Monoclinic Ba5CaO6 from first principles

Ba5CaO6 was derived from Sr5CaO6 (C2/m) by replacing Sr by Ba.

How was it computed?
Structure relaxed by HSE06 in the program VASP. Relaxed separately: r2SCAN (VASP), the machine-learned potential MACE-MPA-0 and PBEsol (VASP).

Computing times, on virtual CPUs of a shared AMD EPYC server
Method | k-points | One run
HSE06 (VASP) | 2×2×2 | 7.1 min on 12 CPUs
PBEsol (VASP) | 5×5×4 | 5.8 min on 2 CPUs
r2SCAN (VASP) | 5×5×4 | 4.7 min on 6 CPUs
MACE-MPA-0 | n/a | under 1 s on 1 CPU
One run is the wall time to compute the 12-atom cell from scratch, at fixed geometry with those k-points, plus any analysis of its bands, orbitals and charges, which differs between methods. Semilocal runs correct the energies, forces and stresses of HSE06 (VASP) for a coarse k-mesh, and a single run's time leaves them out.

The HSE06 k-mesh is coarse, which can put its gap about 0.1 eV off.

Where are the atoms?
The crystal is monoclinic, C2/m (No. 12), with a = 6.642 Å, b = 11.513 Å, c = 6.611 Å, β = 109.5°. Its sites are O 4i (0.732, 0, 0.259), 8j (0.265, 0.1553, 0.261); Ca 2d (0, 1/2, 1/2); Ba 2a (0, 0, 0), 4g (0, 0.3376, 0), 4h (0, 0.1677, 1/2). Ba has 6 O at 2.65 to 2.91 Å; Ca has 6 O at 2.55 to 2.56 Å.

What does the calculation predict?
Band gap (eV): HSE06 gives 3.45, r2SCAN gives 2.46, PBEsol gives 1.93
Formation energy (eV/atom): HSE06 gives −2.634, r2SCAN gives −2.832, MACE-MPA-0 gives −2.624, PBEsol gives −2.667
Volume per atom (Å³): HSE06 gives 19.86, r2SCAN gives 19.98, MACE-MPA-0 gives 20.51, PBEsol gives 19.43
Bulk modulus (GPa): MACE-MPA-0 gives 67

In HSE06 the gap is direct; the valence edge is mainly O p; the conduction edge is mainly Ba d.

What is known of its stability?
At 0 K, MACE-MPA-0 finds no imaginary vibration at the zone centre.